Relaxed structures: ZrSnTe4

Biaxial strain was applied to a sheet of ZrSnTe4 in its plane. Positive strain is tensile. Only the atoms relaxed in the strained cells.

A sheet of ZrSnTe4, -0.8% biaxial strain in its plane, relaxed in PBE:
6
Lattice="0 -7.2058 0 3.9611 0 0 0 0 16.695" pbc="T T F"
Te 0 -2.462 6.544
Te 1.981 -5.902 6.56
Zr 1.981 -3.603 8.347
Sn 0 0 8.347
Te 1.981 -1.304 10.135
Te 0 -4.744 10.151

A sheet of ZrSnTe4, +0.8% biaxial strain in its plane, relaxed in PBE:
6
Lattice="0 -7.322 0 4.025 0 0 0 0 16.695" pbc="T T F"
Te 2.012 -5.995 6.588
Te 0 -2.507 6.57
Zr 2.012 -3.661 8.347
Sn 0 0 8.347
Te 0 -4.815 10.125
Te 2.012 -1.327 10.107

A sheet of ZrSnTe4, +1.6% biaxial strain in its plane, relaxed in PBE:
6
Lattice="0 -7.3801 0 4.0569 0 0 0 0 16.695" pbc="T T F"
Te 2.028 -6.042 6.602
Te 0 -2.53 6.583
Zr 2.028 -3.69 8.347
Sn 0 0 8.347
Te 0 -4.85 10.112
Te 2.028 -1.339 10.093
